Hexagonal CaInGe from first principles

This crystal was derived from CaZnGe (P63/mmc) by replacing Zn by In.

The geometry is from PBEsol (our DFT code, 420 eV cutoff) under symmetry constraints. Values from the hybrid HSE06 (our DFT code) follow a separate relaxation.

Computing times, on virtual CPUs of a shared AMD EPYC server
Method | k-points | One run
PBEsol (our DFT code) | 11×11×5 | 26 s on 1 CPU
r2SCAN (our DFT code) | 11×11×5 | 21 s on 1 CPU
HSE06 (our DFT code) | 9×9×4 | 43 s on 6 CPUs
HISS (our DFT code) | 9×9×4 | 97 s on 6 CPUs
One run is the wall time to compute the 6-atom cell from scratch, at fixed geometry with those k-points, plus any analysis of its bands, orbitals and charges, which differs between methods.

The cell's proportions changed by 38% as it relaxed. A machine-learned potential finds that this structure, once disturbed, distorts and gains at least 87 meV per atom. PBEsol: This metal's shear constants change too much with the k-mesh or smearing to give. The plasma energy is the unscreened one, from the bands' slopes on the Fermi surface, which was sampled on a fine grid of its own, and not on the k-mesh. It is not the plasmon's energy, which is shifted by transitions between bands. Among metals that have been measured, Drude fits to optical data mostly come within 10% of such values for simple and noble metals. They are up to about 40% lower for transition metals and their compounds, and lower still for strongly correlated ones. The mean over directions is a root mean square. The product ρλ of resistivity and mean free path follows from the Fermi surface alone, which was sampled on a fine grid of its own, and not on the k-mesh. It assumes one mean free path λ for all electrons, and gives neither ρ nor λ by itself. The smaller it is, the less resistivity a thin film's or wire's surfaces add. As a guide to real films it is rough: among metals that have been measured, fits to resistivity against thickness match it for some, and are larger for most, at times tenfold. The mean over directions is a harmonic one. HSE06 tends to make a metal's bands too wide and its moments too large, so a GGA is often nearer to measurement.

Hexagonal, P63/mmc (No. 194), with a = 4.890 Å, c = 6.717 Å
Ca 2a (0, 0, 0)
In 2c (1/3, 2/3, 1/4)
Ge 2d (2/3, 1/3, 1/4)

Property | Method and value
Formation energy (eV/atom) | PBEsol gives −0.383, HSE06 gives −0.326
Volume per atom (Å³) | PBEsol gives 23.18, HSE06 gives 24.38
Drude plasma energy (mean over directions), in eV | PBEsol gives 4.98
Resistivity times mean free path, ρλ (mean over directions), in 10⁻¹⁶ Ω m² | PBEsol gives 16.8

It has no band gap in PBEsol. It has none in HSE06 or HISS either. GAM in the program VASP disagrees on the formation energy, giving −0.087 eV/atom. The machine-learned potential SevenNet-0 has no result, as it relaxes the crystal to another structure.

At 0 K, PBEsol finds it unstable, with imaginary vibration at the zone centre (down to 65i cm⁻¹).